Relaxed structures: Rh3Ga5

In Rh3Ga5, one Ga atom in 20 (site 3 of 5) was replaced by Ge, Cd or Pb. All runs used one cell of 32 atoms, in which the atoms and the lattice relaxed.

Ge substituting for Ga (site 3 of 5) in Rh3Ga5 (P-1), 1 in 20, relaxed in r2SCAN:
32
Lattice="-3.6851 -6.5156 -0.0058 2.9692 -1.907 7.3977 -6.2767 6.5031 0.0172" pbc="T T T"
Rh -3.531 -4.483 0.362
Ga -7.577 -2.191 0.366
Ga -2.594 -2.198 0.382
Rh -4.822 2.033 0.377
Ga -1.213 -0.056 0.935
Ga -6.175 -0.07 0.959
Rh -8.715 -0.364 1.669
Rh -3.719 -0.355 1.667
Ga -4.813 -2.879 2.027
Ga -6.113 3.613 2.011
Ga -2.196 -4.536 2.561
Ga -3.5 1.957 2.584
Rh -5.985 1.177 3.14
Rh -0.97 1.143 3.165
Ga -7.193 -1.137 3.432
Ga -2.272 -1.132 3.465
Ge 0.243 -0.832 3.904
Ga -4.752 -0.78 3.979
Rh -5.978 -3.107 4.271
Rh -0.984 -3.065 4.27
Ga -3.469 -3.874 4.83
Ga -4.764 2.617 4.842
Ga -0.876 -5.542 5.377
Ga -2.176 0.962 5.401
Rh 1.676 -1.539 5.716
Rh -3.28 -1.565 5.763
Ga -5.816 -1.85 6.454
Ga -0.834 -1.847 6.478
Rh -2.171 -3.95 7.038
Ga -4.41 0.281 7.028
Ga 0.574 0.289 7.047
Rh -3.477 2.572 7.044

Ge substituting for Ga (site 3 of 5) in Rh3Ga5 (P-1), 1 in 20, relaxed in PBEsol:
32
Lattice="-3.6867 -6.5007 -0.0167 2.9573 -1.8828 7.3668 -6.2266 6.4584 0.0167" pbc="T T T"
Rh -3.534 -4.479 0.356
Ga -7.546 -2.212 0.369
Ga -2.588 -2.202 0.386
Rh -4.798 2.006 0.377
Ga -6.17 -0.08 0.941
Ga -1.229 -0.053 0.929
Rh -8.696 -0.38 1.652
Rh -3.73 -0.359 1.652
Ga -4.805 -2.864 2.019
Ga -6.079 3.597 2.008
Ga -2.19 -4.513 2.537
Ga -3.464 1.948 2.562
Rh -0.96 1.15 3.136
Rh -5.951 1.166 3.106
Ga -7.154 -1.175 3.376
Ga -2.265 -1.16 3.411
Ge 0.243 -0.803 3.916
Ga -4.727 -0.76 3.989
Rh -5.954 -3.117 4.259
Rh -0.98 -3.058 4.262
Ga -3.468 -3.871 4.809
Ga -4.734 2.589 4.824
Ga -0.874 -5.533 5.338
Ga -2.149 0.939 5.366
Rh -3.235 -1.567 5.734
Rh 1.698 -1.529 5.694
Ga -5.761 -1.859 6.424
Ga -0.802 -1.841 6.451
Rh -2.157 -3.93 6.996
Ga -4.38 0.281 6.98
Ga 0.579 0.304 7.001
Rh -3.437 2.563 7.01

Ge substituting for Ga (site 3 of 5) in Rh3Ga5 (P-1), 1 in 20, relaxed in HSE06:
32
Lattice="-3.6524 -6.5181 0.0131 2.9397 -1.9275 7.3667 -6.2783 6.5379 0.0337" pbc="T T T"
Rh -3.521 -4.483 0.365
Ga -7.552 -2.169 0.382
Ga -2.584 -2.193 0.376
Rh -4.829 2.051 0.379
Ga -1.196 -0.056 0.938
Ga -6.142 -0.055 0.98
Rh -8.68 -0.322 1.705
Rh -3.693 -0.325 1.677
Ga -4.797 -2.869 2.048
Ga -6.11 3.645 2.032
Ga -2.186 -4.535 2.559
Ga -3.503 1.98 2.581
Rh -6.002 1.192 3.141
Rh -1 1.136 3.155
Ga -7.182 -1.178 3.424
Ga -2.28 -1.2 3.435
Ge 0.231 -0.792 3.915
Ga -4.746 -0.704 4.014
Rh -5.938 -3.092 4.289
Rh -0.961 -3.065 4.272
Ga -3.46 -3.887 4.839
Ga -4.769 2.629 4.846
Ga -0.871 -5.558 5.361
Ga -2.188 0.962 5.384
Rh 1.635 -1.57 5.693
Rh -3.308 -1.583 5.757
Ga -5.834 -1.837 6.459
Ga -0.868 -1.847 6.46
Rh -2.163 -3.955 7.041
Ga -4.419 0.289 7.037
Ga 0.547 0.285 7.028
Rh -3.487 2.585 7.044

Cd substituting for Ga (site 3 of 5) in Rh3Ga5 (P-1), 1 in 20, relaxed in r2SCAN:
32
Lattice="-3.6131 -6.4884 -0.0015 3.0328 -1.9718 7.43 -6.3656 6.5942 -0.0345" pbc="T T T"
Ga -7.546 -2.13 0.268
Ga -2.562 -2.14 0.283
Rh -4.861 2.076 0.34
Rh -3.46 -4.44 0.368
Ga -6.145 -0.037 0.916
Ga -1.116 -0.104 0.984
Rh -8.62 -0.259 1.593
Rh -3.701 -0.309 1.639
Ga -4.774 -2.786 1.992
Ga -6.141 3.727 2.013
Ga -2.198 -4.536 2.566
Ga -3.58 2.037 2.552
Rh -1.151 1.304 3.027
Rh -6.022 1.22 3.11
Ga -2.222 -1.19 3.375
Ga -7.228 -1.112 3.423
Ga -4.73 -0.708 3.956
Cd 0.24 -0.589 4.138
Rh -0.996 -3.152 4.271
Rh -5.956 -3.012 4.279
Ga -3.46 -3.872 4.811
Ga -4.822 2.677 4.819
Ga -2.222 0.958 5.348
Ga -0.797 -5.608 5.409
Rh -3.222 -1.549 5.71
Rh 1.845 -1.675 5.859
Ga -0.756 -1.874 6.452
Ga -5.718 -1.803 6.459
Rh -2.087 -3.967 7.02
Rh -3.431 2.556 7.039
Ga -4.349 0.266 7.11
Ga 0.656 0.176 7.174

Cd substituting for Ga (site 3 of 5) in Rh3Ga5 (P-1), 1 in 20, relaxed in PBEsol:
32
Lattice="-3.6145 -6.4722 -0.0118 3.0141 -1.944 7.4005 -6.3103 6.5456 -0.0292" pbc="T T T"
Ga -2.555 -2.151 0.3
Ga -7.512 -2.15 0.281
Rh -4.833 2.049 0.341
Rh -3.462 -4.439 0.361
Ga -6.134 -0.049 0.905
Ga -1.14 -0.1 0.97
Rh -8.609 -0.279 1.579
Rh -3.703 -0.308 1.629
Ga -4.765 -2.769 1.991
Ga -6.102 3.713 2.019
Ga -2.187 -4.513 2.544
Ga -3.546 2.032 2.537
Rh -1.128 1.308 3.003
Rh -5.985 1.21 3.077
Ga -2.212 -1.212 3.337
Ga -7.197 -1.146 3.377
Ga -4.704 -0.692 3.967
Cd 0.232 -0.578 4.135
Rh -0.995 -3.148 4.271
Rh -5.93 -3.024 4.269
Ga -3.458 -3.87 4.796
Ga -4.795 2.647 4.814
Ga -2.192 0.941 5.316
Ga -0.802 -5.597 5.367
Rh -3.179 -1.551 5.69
Rh 1.855 -1.654 5.831
Ga -0.727 -1.865 6.43
Ga -5.664 -1.812 6.432
Rh -2.077 -3.941 6.985
Rh -3.397 2.548 7.007
Ga 0.654 0.2 7.124
Ga -4.323 0.269 7.063

Cd substituting for Ga (site 3 of 5) in Rh3Ga5 (P-1), 1 in 20, relaxed in HSE06:
32
Lattice="-3.5972 -6.4893 -0.0005 3.0171 -1.972 7.3973 -6.3664 6.6112 -0.0162" pbc="T T T"
Ga -7.533 -2.12 0.273
Ga -2.557 -2.139 0.282
Rh -4.866 2.084 0.342
Rh -3.458 -4.441 0.36
Ga -6.116 -0.032 0.931
Ga -1.097 -0.1 0.987
Rh -3.681 -0.286 1.642
Rh -8.591 -0.221 1.594
Ga -4.769 -2.776 2.003
Ga -6.151 3.739 2.026
Ga -3.582 2.052 2.549
Ga -2.192 -4.528 2.556
Rh -1.169 1.31 3.011
Rh -6.035 1.232 3.101
Ga -2.226 -1.232 3.35
Ga -7.228 -1.145 3.397
Ga -4.729 -0.648 3.979
Cd 0.237 -0.556 4.124
Rh -0.983 -3.148 4.27
Rh -5.937 -2.999 4.283
Ga -3.456 -3.868 4.801
Ga -4.827 2.684 4.818
Ga -2.229 0.967 5.328
Ga -0.798 -5.614 5.379
Rh -3.238 -1.555 5.699
Rh 1.812 -1.691 5.833
Ga -0.78 -1.863 6.426
Ga -5.741 -1.785 6.439
Rh -2.079 -3.958 7.008
Rh -3.435 2.573 7.036
Ga -4.355 0.28 7.104
Ga 0.643 0.182 7.161

Pb substituting for Ga (site 3 of 5) in Rh3Ga5 (P-1), 1 in 20, relaxed in r2SCAN:
32
Lattice="-3.6929 -6.532 -0.0085 3.042 -1.9456 7.4528 -6.3654 6.5613 -0.028" pbc="T T T"
Ga -7.625 -2.199 0.284
Ga -2.598 -2.182 0.35
Rh -4.858 2.047 0.331
Rh -3.515 -4.466 0.37
Ga -6.189 -0.052 0.92
Ga -1.155 -0.073 0.966
Rh -8.686 -0.32 1.556
Rh -3.745 -0.353 1.654
Ga -4.864 -2.841 2.005
Ga -6.178 3.61 1.977
Ga -2.223 -4.546 2.54
Ga -3.575 1.988 2.572
Rh -6.024 1.2 3.133
Rh -1.108 1.291 3.084
Ga -2.36 -1.279 3.397
Ga -7.186 -1.139 3.354
Ga -4.778 -0.727 4.016
Pb 0.245 -0.693 4.056
Rh -1.053 -3.17 4.282
Rh -6.053 -3.074 4.287
Ga -3.524 -3.863 4.835
Ga -4.824 2.672 4.852
Ga -0.803 -5.588 5.433
Ga -2.24 0.968 5.387
Rh -3.26 -1.55 5.766
Rh 1.864 -1.606 5.861
Ga -5.778 -1.853 6.468
Ga -0.799 -1.92 6.529
Rh -2.16 -3.993 7.049
Ga -4.398 0.274 7.082
Rh -3.469 2.568 7.076
Ga 0.658 0.209 7.189

Pb substituting for Ga (site 3 of 5) in Rh3Ga5 (P-1), 1 in 20, relaxed in PBEsol:
32
Lattice="-3.6883 -6.5156 -0.0175 3.0245 -1.9226 7.4256 -6.3086 6.5171 -0.0275" pbc="T T T"
Ga -7.586 -2.215 0.282
Ga -2.59 -2.189 0.346
Rh -4.831 2.023 0.332
Rh -3.511 -4.466 0.364
Ga -6.176 -0.064 0.903
Ga -1.173 -0.079 0.963
Rh -8.668 -0.342 1.547
Rh -3.746 -0.352 1.644
Ga -4.845 -2.819 2.001
Ga -6.125 3.609 1.981
Ga -2.206 -4.527 2.522
Ga -3.542 1.985 2.555
Rh -1.088 1.303 3.049
Rh -5.99 1.188 3.096
Ga -2.354 -1.334 3.341
Ga -7.145 -1.175 3.308
Ga -4.743 -0.699 4.03
Pb 0.234 -0.661 4.072
Rh -1.039 -3.164 4.284
Rh -6.02 -3.084 4.279
Ga -3.518 -3.86 4.821
Ga -4.798 2.649 4.838
Ga -2.22 0.949 5.348
Ga -0.806 -5.585 5.396
Rh -3.206 -1.551 5.739
Rh 1.876 -1.59 5.84
Ga -5.713 -1.861 6.441
Ga -0.763 -1.913 6.507
Rh -2.142 -3.97 7.011
Ga -4.361 0.273 7.048
Rh -3.427 2.56 7.04
Ga 0.662 0.224 7.162

Pb substituting for Ga (site 3 of 5) in Rh3Ga5 (P-1), 1 in 20, relaxed in HSE06:
32
Lattice="-3.6387 -6.5409 0.0188 2.9893 -1.9748 7.4136 -6.3622 6.6213 0.0058" pbc="T T T"
Ga -7.575 -2.163 0.324
Ga -2.579 -2.176 0.346
Rh -4.859 2.084 0.344
Rh -3.492 -4.47 0.374
Ga -1.135 -0.069 0.976
Ga -6.134 -0.025 0.953
Rh -8.613 -0.256 1.612
Rh -3.7 -0.319 1.681
Ga -4.836 -2.833 2.041
Ga -6.17 3.654 2.017
Ga -2.205 -4.547 2.549
Ga -3.582 2.022 2.573
Rh -6.06 1.219 3.146
Rh -1.147 1.3 3.076
Ga -2.378 -1.367 3.381
Ga -7.17 -1.175 3.373
Pb 0.218 -0.652 4.045
Ga -4.763 -0.632 4.059
Rh -1.012 -3.165 4.294
Rh -5.998 -3.049 4.329
Ga -3.501 -3.88 4.857
Ga -4.826 2.681 4.858
Ga -0.803 -5.609 5.419
Ga -2.257 0.981 5.375
Rh 1.776 -1.669 5.828
Rh -3.291 -1.566 5.765
Ga -0.838 -1.912 6.516
Ga -5.806 -1.826 6.491
Rh -2.151 -3.995 7.061
Ga -4.416 0.294 7.093
Rh -3.491 2.597 7.09
Ga 0.609 0.212 7.161
